Relaxed structures: WTi2V2C5

Biaxial strain was applied to WTi2V2C5 in the (0001) plane. Positive strain is tensile. The atoms and the rest of the lattice relaxed, so that the only stress is the imposed one.

WTi2V2C5 (R3m), +0.8% biaxial strain in the (0001) plane, relaxed in PBE (VASP):
{"group": "R3m", "cell": {"a": 3.045, "c": 36.883}, "sites": [["C", "3a", 0, 0, 0.0027], ["C", "3a", 0, 0, 0.1995], ["C", "3a", 0, 0, 0.3999], ["C", "3a", 0, 0, 0.6012], ["C", "3a", 0, 0, 0.797], ["Ti", "3a", 0, 0, 0.3021], ["Ti", "3a", 0, 0, 0.9004], ["V", "3a", 0, 0, 0.0968], ["V", "3a", 0, 0, 0.7016], ["W", "3a", 0, 0, 0.4988]]}

WTi2V2C5 (R3m), +1.6% biaxial strain in the (0001) plane, relaxed in PBE (VASP):
{"group": "R3m", "cell": {"a": 3.069, "c": 36.704}, "sites": [["C", "3a", 0, 0, 0.2029], ["C", "3a", 0, 0, 0.3989], ["C", "3a", 0, 0, 0.6001], ["C", "3a", 0, 0, 0.8007], ["C", "3a", 0, 0, 0.9973], ["Ti", "3a", 0, 0, 0.0996], ["Ti", "3a", 0, 0, 0.6979], ["V", "3a", 0, 0, 0.2983], ["V", "3a", 0, 0, 0.9032], ["W", "3a", 0, 0, 0.5013]]}

WTi2V2C5 (R3m), +2.4% biaxial strain in the (0001) plane, relaxed in PBE (VASP):
{"group": "R3m", "cell": {"a": 3.093, "c": 36.512}, "sites": [["C", "3a", 0, 0, 0.0028], ["C", "3a", 0, 0, 0.1992], ["C", "3a", 0, 0, 0.4], ["C", "3a", 0, 0, 0.6011], ["C", "3a", 0, 0, 0.7972], ["Ti", "3a", 0, 0, 0.3022], ["Ti", "3a", 0, 0, 0.9004], ["V", "3a", 0, 0, 0.097], ["V", "3a", 0, 0, 0.7017], ["W", "3a", 0, 0, 0.4986]]}

WTi2V2C5 (R3m), +2.4% biaxial strain in the (0001) plane, other dimensions held, relaxed in PBE (VASP):
{"group": "R3m", "cell": {"a": 3.093, "c": 37.067}, "sites": [["C", "3a", 0, 0, 0.0028], ["C", "3a", 0, 0, 0.1991], ["C", "3a", 0, 0, 0.4], ["C", "3a", 0, 0, 0.6011], ["C", "3a", 0, 0, 0.7974], ["Ti", "3a", 0, 0, 0.3021], ["Ti", "3a", 0, 0, 0.9003], ["V", "3a", 0, 0, 0.0968], ["V", "3a", 0, 0, 0.7017], ["W", "3a", 0, 0, 0.4988]]}
